Fe4Ni2InGa (P-4m2)

Fe4Ni2InGa was built from Fe2NiGa (F-43m) by making a 1 + 1 superlattice of Ga and Al (001) planes, then replacing Al by In.

Method
We optimised the atoms and lattice with plane-wave r2SCAN in VASP, keeping the symmetry. For comparison we relaxed it with PBEsol (VASP) and the machine-learned potential MACE-MPA-0.

Computing times, on virtual CPUs of a shared Intel Xeon server
Method | k-points | One run
r2SCAN (VASP) | 9×9×7 | not given
r2SCAN (GPAW) | 9×9×7 | 5.6 min on 8 CPUs
PBEsol (VASP) | 9×9×7 | not given
MACE-MPA-0 | n/a | under 1 s on 1 CPU
PBEsol+DMFT (w2dynamics) | 12×12×8 | not given
One run is the wall time to compute the 8-atom cell from scratch, at fixed geometry with those k-points, plus any analysis of its bands, orbitals and charges, which differs between methods. DMFT's k-points and times are for primitive cells, which can have fewer atoms, and one run covers its bands and all the iterations of its loop.

r2SCAN tends to overstate a metal's moments. The density of states is a broadened average over interpolated bands, and can be 20% or more from the value at the Fermi level itself. Bulk Fe4Ni2InGa was computed with parallel spins. At its relaxed geometry under PBEsol, the lower of two antiparallel starts ends about 60 meV per magnetic atom higher, and no other order was tried.

Structure
The crystal is tetragonal, P-4m2 (No. 115), with a = 4.126 Å, c = 5.927 Å. Its sites are Fe 2g (0, 1/2, 0.265), 1a (0, 0, 0), 1c (1/2, 1/2, 1/2); Ni 2g (1/2, 0, 0.266); In 1b (1/2, 1/2, 0); Ga 1d (0, 0, 1/2).

Properties
Property | Method and value
Formation energy (eV/atom) | r2SCAN gives −0.062, PBEsol gives −0.049, MACE-MPA-0 gives −0.021
Spin moment per atom (μB) | r2SCAN gives 1.37, PBEsol gives 1.21
Volume per atom (Å³) | r2SCAN gives 12.61, PBEsol gives 12.17, MACE-MPA-0 gives 12.99
Bulk modulus (GPa) | MACE-MPA-0 gives 161
Density of states at E_F (states/eV per atom) | r2SCAN gives 0.60, PBEsol gives 0.58

It has no band gap in r2SCAN, and the states at the Fermi level are mainly Fe d and Ni d. r2SCAN-L in the program VASP has no result, as it failed a test of convergence. Dynamical mean-field theory (PBEsol+DMFT in w2dynamics; U = 6.6 eV and J = 0.82 eV on Fe d; U = 8.5 eV and J = 0.93 eV on Ni d) describes the paramagnet at 600 K. Such results depend on U and J. The paramagnet is a bad metal, in which d electrons of Fe scatter too strongly to form quasiparticles, so it has no mass enhancement. It has unscreened d moments of up to 2.5 μB.

Stability
At 0 K, MACE-MPA-0 finds no imaginary vibration in a supercell of 64 atoms.